CuHfF6 (R-3)

CuHfF6 was built from CoHfF6 (R-3) by replacing Co by Cu.

How was it computed?
We optimised the atoms and lattice with plane-wave PBEsol in Quantum ESPRESSO, keeping the symmetry. For comparison we relaxed it with the machine-learned potential PET-OMat-S.

Computing times, on virtual CPUs of a shared AMD EPYC server
Method | k-points | One run
PBEsol (Quantum ESPRESSO) | 9×9×9 | 3.2 min on 16 CPUs
r2SCAN (VASP) | 9×9×9 | not given
HSE06 (VASP) | 5×5×5 | not given
PET-OMat-S | n/a | 1.9 s on 1 CPU
PBEsol+DMFT (w2dynamics) | 8×8×8 | not given
One run is the wall time to compute the 8-atom cell from scratch, at fixed geometry with those k-points, plus any analysis of its bands, orbitals and charges, which differs between methods. DMFT's k-points and times are for primitive cells, which can have fewer atoms, and one run covers its bands and all the iterations of its loop.

A machine-learned potential finds that this structure, once disturbed, distorts and gains at least 13 meV per atom. PBEsol often misses the gap of magnetic compounds like this one. The density of states is a broadened average over interpolated bands, and can be 20% or more from the value at the Fermi level itself. The spins were started parallel, and another order may lie lower.

Where are the atoms?
The crystal is trigonal (R-3). Its primitive cell in fractional coordinates:
a, b, c = 5.61, 5.61, 5.61 Å; α, β, γ = 59.1°, 59.1°, 59.1°
F 0.1919 0.3095 0.7495
F 0.8081 0.6905 0.2505
F 0.3095 0.7495 0.1919
F 0.6905 0.2505 0.8081
F 0.7495 0.1919 0.3095
F 0.2505 0.8081 0.6905
Cu 0 0 0
Hf 0.5 0.5 0.5

What does the calculation predict?
Property | PBEsol | PET-OMat-S
Formation energy (eV/atom) | −2.904 | n/a
Spin moment per atom (μB) | 0.12 | n/a
Volume per atom (Å³) | 15.29 | 15.10
Density of states at E_F (states/eV per atom) | 0.53 | n/a

It has no band gap in PBEsol, and the states at the Fermi level are mainly Cu d. Dynamical mean-field theory (PBEsol+DMFT in w2dynamics; U = 9.4 eV and J = 0.98 eV on Cu d; a static U of 12 eV on F p) describes the paramagnet at 600 K. Such results depend on U and J, and a gap is typically 0.6 eV off. The paramagnet is an insulator, whose states are 77% Cu d just below the gap and 95% just above. It has a gap of about 6.5 eV and unscreened d moments of up to 1.0 μB.

What is known of its stability?
At 0 K, PET-OMat-S finds it unstable, with imaginary vibration at the zone centre (down to 105i cm⁻¹). r2SCAN in the program VASP relaxes the crystal into a higher symmetry, or very nearly so.